Trigonal Sc2O2Te from first principles

Sc2O2Te was derived from Sc2O2S (P-3m1) by replacing S by Te.

r2SCAN: meta-GGA DFT (VASP), gave the structure
PBEsol: plane-wave DFT (VASP), relaxed for itself
PET-OMAD-S: machine-learned potential, relaxed for itself

Computing times, on virtual CPUs of a shared Intel Xeon server
Method | k-points | One run
r2SCAN (VASP) | 12×12×6 | 3.1 min on 1 CPU
PBEsol (VASP) | 12×12×6 | 69 s on 1 CPU
LAK (VASP) | 12×12×6 | 3.2 min on 2 CPUs
TASK (VASP) | 12×12×6 | 17 min on 1 CPU
HSE06 (VASP) | 12×12×6 | 22 min on 16 CPUs
PET-OMAD-S | n/a | under 1 s on 1 CPU
One run is the wall time to compute the 5-atom cell from scratch, at fixed geometry with those k-points, plus any analysis of its bands, orbitals and charges, which differs between methods. HSE06 (VASP) takes its exact exchange from every second k-point along each axis.

The thermal expansion is from quasi-harmonic theory to first order, for the perfect crystal. Against 74 measured crystals, r2SCAN's mean coefficient was typically 10% off, and one time in ten 30% or more. PBEsol's was no worse, at 9% and 21%. The phonons were computed in supercells, with k-meshes of their own and a smearing of 0.3 eV. The learned potential's expansion is only a rough guide: typically 10% off PBEsol's, and at times a third or more. A metal's electrons add a small part, which the learned potential leaves out. Against 8 measured crystals, r2SCAN and PBEsol were typically about a fifth too low across the c axis, and a tenth off along it. The c axis is each cell's own axis of highest symmetry.

The crystal is trigonal (P-3m1). Its primitive cell in POSCAR format:
Sc2O2Te
1.0
3.6686 0 0
-1.8343 3.1771 0
0 0 6.8577
O Te Sc
2 1 2
Direct
0.3333 0.6667 0.6197
0.6667 0.3333 0.3803
0 0 0
0.3333 0.6667 0.3115
0.6667 0.3333 0.6885

Method | Formation energy (eV/atom) | Volume per atom (Å³) | Mean linear thermal expansion coefficient at 300 K (10⁻⁶/K) | Thermal expansion coefficient across the c axis at 300 K (10⁻⁶/K)
r2SCAN | −2.971 | 15.99 | 10.73 | 11.22
PBEsol | −2.791 | 15.53 | 10.32 | 9.69
PET-OMAD-S | n/a | 15.53 | 10.72 | 5.84

It has no band gap in r2SCAN, and the states at the Fermi level are mainly Sc d and Te p. TASK in the program VASP disagrees on the band gap, giving 0.37 eV.

At 0 K, r2SCAN finds no imaginary vibration at the zone centre.